Relaxed structures: CaTi2O4

In CaTi2O4, a fraction x of the Ca atoms was replaced by Mg. Every composition used one cell of 14 atoms with 2 of these sites, and the atoms and the lattice relaxed.

CaTi2O4 (Cmcm), relaxed in revPBE (SIESTA):
{"group": "Cmcm", "cell": {"a": 3.105, "b": 9.882, "c": 10.18}, "sites": [["Ca", "4c", 0, 0.3805, 0.25], ["O", "4b", 0, 0.5, 0], ["O", "4c", 0, 0.0621, 0.25], ["O", "8f", 0, 0.2327, 0.6062], ["Ti", "8f", 0, 0.1242, 0.0645]]}

CaMgTi4O8 (Amm2), spin-polarized, relaxed in revPBE (SIESTA):
{"group": "Amm2", "cell": {"a": 10.135, "b": 3.014, "c": 9.806}, "sites": [["Ca", "2b", 0.5, 0, 0.6202], ["Mg", "2a", 0, 0, 0.3822], ["O", "2a", 0, 0, 0.0369], ["O", "2b", 0.5, 0, 0.9367], ["O", "4c", 0.1327, 0, 0.7734], ["O", "4c", 0.2497, 0, 0.5031], ["O", "4c", 0.3534, 0, 0.2325], ["Ti", "4c", 0.1786, 0, 0.1265], ["Ti", "4c", 0.313, 0, 0.8764]]}

MgTi2O4 (Cmcm), relaxed in PBE (Quantum ESPRESSO):
{"group": "Cmcm", "cell": {"a": 2.899, "b": 9.627, "c": 10.015}, "sites": [["Mg", "4c", 0, 0.3817, 0.25], ["O", "4b", 0, 0.5, 0], ["O", "4c", 0, 0.0361, 0.25], ["O", "8f", 0, 0.2252, 0.6169], ["Ti", "8f", 0, 0.1277, 0.0698]]}

MgTi2O4 (Cmcm), relaxed in revPBE (SIESTA):
{"group": "Cmcm", "cell": {"a": 2.929, "b": 9.705, "c": 10.053}, "sites": [["Mg", "4c", 0, 0.3826, 0.25], ["O", "4b", 0, 0.5, 0], ["O", "4c", 0, 0.0375, 0.25], ["O", "8f", 0, 0.2258, 0.6162], ["Ti", "8f", 0, 0.1273, 0.0695]]}
